Ag6CdAl (P4/mmm)

This crystal was built from Ag6ZnGa (P4/mmm) by replacing Zn by Cd, then replacing Ga by Al.

Method
We optimised the atoms and lattice with plane-wave r2SCAN, keeping the symmetry. For comparison we relaxed it with the hybrid HSE06, PBEsol and the machine-learned potential PET-OMat-S.

Computing times, on virtual CPUs of a shared AMD EPYC server
Method | k-points | One run
r2SCAN | 9×9×5 | 49 s on 1 CPU
PBEsol | 9×9×5 | 33 s on 1 CPU
r2SCAN+SOC | 9×9×5 | 60 s on 2 CPUs
HSE06 | 7×7×4 | 33 s on 6 CPUs
PET-OMat-S | n/a | under 1 s on 1 CPU
One run is the wall time to compute the 8-atom cell from scratch, at fixed geometry with those k-points, plus any analysis of its bands, orbitals and charges, which differs between methods.

r2SCAN: This metal's shear constants change too much with the k-mesh or smearing to give. HSE06 tends to make a metal's bands too wide and its moments too large, so a GGA is often nearer to measurement. The density of states is a broadened average over interpolated bands, and can be 20% or more from the value at the Fermi level itself.

Structure
The crystal is tetragonal (P4/mmm). Its primitive cell in fractional coordinates:
a, b, c = 4.113, 4.113, 8.182 Å; α, β, γ = 90°, 90°, 90°
Cd 0.5 0.5 0
Al 0.5 0.5 0.5
Ag 0 0 0
Ag 0 0 0.5
Ag 0 0.5 0.2587
Ag 0 0.5 0.7413
Ag 0.5 0 0.2587
Ag 0.5 0 0.7413

Stability
At 0 K, PBEsol finds no imaginary vibration at the zone centre.

Properties
Property | Method and value
Formation energy (eV/atom) | r2SCAN gives −0.036, HSE06 gives −0.056, PBEsol gives −0.075, PET-OMat-S gives −0.061
Volume per atom (Å³) | r2SCAN gives 17.30, HSE06 gives 17.69, PBEsol gives 16.77, PET-OMat-S gives 17.85
Bulk modulus (GPa) | r2SCAN gives 102, PBEsol gives 114, PET-OMat-S gives 85
Density of states at E_F (states/eV per atom) | r2SCAN gives 0.29, HSE06 gives 0.26, PBEsol gives 0.30
Highest phonon at Γ (cm⁻¹) | HSE06 gives 198, PBEsol gives 210, PET-OMat-S gives 191

It has no band gap in r2SCAN. It has none in HSE06 either.